Relaxed structures: LiNbO3

In LiNbO3, one Nb atom in 8 was replaced by Hf or W. All runs used one cell of 40 atoms, in which the atoms and the lattice relaxed.

Hf substituting for Nb in LiNbO3 (R3c), 1 in 8, spin-polarized, relaxed in PBE (VASP):
{"group": "R3", "cell": {"a": 10.4, "c": 14.063}, "sites": [["Hf", "3a", 0, 0, 0.9933], ["Li", "3a", 0, 0, 0.289], ["Li", "3a", 0, 0, 0.7817], ["Li", "9b", 0.0011, 0.4992, 0.2836], ["Li", "9b", 0.1655, 0.8319, 0.1173], ["Nb", "3a", 0, 0, 0.5047], ["Nb", "9b", 0.0003, 0.5002, 0.0047], ["Nb", "9b", 0.1676, 0.8264, 0.8353], ["O", "9b", 0.0029, 0.8143, 0.734], ["O", "9b", 0.003, 0.3144, 0.7337], ["O", "9b", 0.0045, 0.1893, 0.2348], ["O", "9b", 0.0051, 0.6905, 0.2352], ["O", "9b", 0.0192, 0.1655, 0.8965], ["O", "9b", 0.0196, 0.8576, 0.4012], ["O", "9b", 0.171, 0.0244, 0.5676], ["O", "9b", 0.1797, 0.1522, 0.0685]]}
